Relaxed structures: CdSnO3

In CdSnO3, one Cd atom in 8 was replaced by Al or In. All runs used one cell of 40 atoms, in which the atoms and the lattice relaxed.

Al substituting for Cd in CdSnO3 (R-3), 1 in 8, relaxed in r2SCAN:
{"group": "R3", "cell": {"a": 10.942, "c": 14.734}, "sites": [["Al", "3a", 0, 0, 0.1378], ["Cd", "3a", 0, 0, 0.8709], ["Cd", "9b", 0.0007, 0.4987, 0.1351], ["Cd", "9b", 0.1663, 0.8321, 0.2006], ["O", "9b", 0.0078, 0.1606, 0.0792], ["O", "9b", 0.0084, 0.6504, 0.7419], ["O", "9b", 0.0202, 0.1609, 0.7482], ["O", "9b", 0.0259, 0.8484, 0.5922], ["O", "9b", 0.0267, 0.3488, 0.595], ["O", "9b", 0.148, 0.6778, 0.5869], ["O", "9b", 0.1493, 0.1291, 0.2435], ["O", "9b", 0.1792, 0.0275, 0.407], ["Sn", "3a", 0, 0, 0.3437], ["Sn", "3a", 0, 0, 0.6568], ["Sn", "9b", 0.1649, 0.8306, 0.9835], ["Sn", "9b", 0.1675, 0.8291, 0.684]]}

Al substituting for Cd in CdSnO3 (R-3), 1 in 8, relaxed in PBEsol:
{"group": "R3", "cell": {"a": 10.953, "c": 14.676}, "sites": [["Al", "3a", 0, 0, 0.1391], ["Cd", "3a", 0, 0, 0.8716], ["Cd", "9b", 0.0005, 0.4985, 0.1343], ["Cd", "9b", 0.1657, 0.8319, 0.2012], ["O", "9b", 0.0079, 0.65, 0.7427], ["O", "9b", 0.0086, 0.1616, 0.0793], ["O", "9b", 0.0195, 0.1603, 0.7487], ["O", "9b", 0.0259, 0.8478, 0.5914], ["O", "9b", 0.0261, 0.3477, 0.5939], ["O", "9b", 0.1486, 0.129, 0.243], ["O", "9b", 0.1487, 0.6783, 0.5861], ["O", "9b", 0.1798, 0.0275, 0.408], ["Sn", "3a", 0, 0, 0.3449], ["Sn", "3a", 0, 0, 0.6563], ["Sn", "9b", 0.1651, 0.8312, 0.9833], ["Sn", "9b", 0.1675, 0.8292, 0.6842]]}

Al substituting for Cd in CdSnO3 (R-3), 1 in 8, relaxed in r2SCAN+D3(BJ)-ATM:
{"group": "R3", "cell": {"a": 10.925, "c": 14.673}, "sites": [["Al", "3a", 0, 0, 0.1383], ["Cd", "3a", 0, 0, 0.8714], ["Cd", "9b", 0.0007, 0.4986, 0.1349], ["Cd", "9b", 0.1661, 0.832, 0.2007], ["O", "9b", 0.0081, 0.1608, 0.0791], ["O", "9b", 0.0083, 0.6503, 0.742], ["O", "9b", 0.0204, 0.1609, 0.7485], ["O", "9b", 0.026, 0.8485, 0.592], ["O", "9b", 0.0265, 0.3485, 0.5948], ["O", "9b", 0.1479, 0.6779, 0.5866], ["O", "9b", 0.1492, 0.1288, 0.2432], ["O", "9b", 0.1794, 0.0276, 0.4072], ["Sn", "3a", 0, 0, 0.3441], ["Sn", "3a", 0, 0, 0.6568], ["Sn", "9b", 0.1649, 0.8307, 0.9833], ["Sn", "9b", 0.1675, 0.8291, 0.6841]]}

In substituting for Cd in CdSnO3 (R-3), 1 in 8, relaxed in r2SCAN:
{"group": "R3", "cell": {"a": 10.987, "c": 14.975}, "sites": [["Cd", "3a", 0, 0, 0.8671], ["Cd", "9b", 0.1672, 0.3346, 0.4674], ["Cd", "9b", 0.1689, 0.3379, 0.2004], ["In", "3a", 0, 0, 0.1396], ["O", "9b", 0.0093, 0.1816, 0.077], ["O", "9b", 0.012, 0.6922, 0.0755], ["O", "9b", 0.0173, 0.1581, 0.7444], ["O", "9b", 0.0257, 0.3493, 0.5921], ["O", "9b", 0.0273, 0.8507, 0.5901], ["O", "9b", 0.15, 0.6772, 0.5889], ["O", "9b", 0.1525, 0.137, 0.2526], ["O", "9b", 0.179, 0.0269, 0.409], ["Sn", "3a", 0, 0, 0.3486], ["Sn", "3a", 0, 0, 0.6554], ["Sn", "9b", 0, 0.5012, 0.6527], ["Sn", "9b", 0.1662, 0.8323, 0.6797]]}

In substituting for Cd in CdSnO3 (R-3), 1 in 8, relaxed in PBEsol:
{"group": "R3", "cell": {"a": 10.999, "c": 14.919}, "sites": [["Cd", "3a", 0, 0, 0.8673], ["Cd", "9b", 0.1673, 0.8327, 0.4667], ["Cd", "9b", 0.1687, 0.3376, 0.2009], ["In", "3a", 0, 0, 0.1393], ["O", "9b", 0.0098, 0.1823, 0.0777], ["O", "9b", 0.0124, 0.6923, 0.0764], ["O", "9b", 0.0165, 0.1574, 0.7449], ["O", "9b", 0.0256, 0.3488, 0.5912], ["O", "9b", 0.0271, 0.8499, 0.5892], ["O", "9b", 0.1509, 0.6777, 0.5882], ["O", "9b", 0.1519, 0.1375, 0.2523], ["O", "9b", 0.1796, 0.0267, 0.4099], ["Sn", "3a", 0, 0, 0.3493], ["Sn", "3a", 0, 0, 0.6548], ["Sn", "9b", 0.0001, 0.5011, 0.6524], ["Sn", "9b", 0.1661, 0.8323, 0.68]]}

In substituting for Cd in CdSnO3 (R-3), 1 in 8, relaxed in r2SCAN+D3(BJ)-ATM:
{"group": "R3", "cell": {"a": 10.97, "c": 14.92}, "sites": [["Cd", "3a", 0, 0, 0.8672], ["Cd", "9b", 0.1672, 0.3346, 0.4673], ["Cd", "9b", 0.1689, 0.8311, 0.2004], ["In", "3a", 0, 0, 0.1396], ["O", "9b", 0.0094, 0.1817, 0.0771], ["O", "9b", 0.0121, 0.6923, 0.0758], ["O", "9b", 0.0174, 0.158, 0.7446], ["O", "9b", 0.0257, 0.3493, 0.5919], ["O", "9b", 0.0274, 0.8507, 0.5899], ["O", "9b", 0.15, 0.6773, 0.5887], ["O", "9b", 0.1524, 0.137, 0.2525], ["O", "9b", 0.1791, 0.0269, 0.4093], ["Sn", "3a", 0, 0, 0.3488], ["Sn", "3a", 0, 0, 0.6553], ["Sn", "9b", 0, 0.5012, 0.6525], ["Sn", "9b", 0.1662, 0.8323, 0.6798]]}
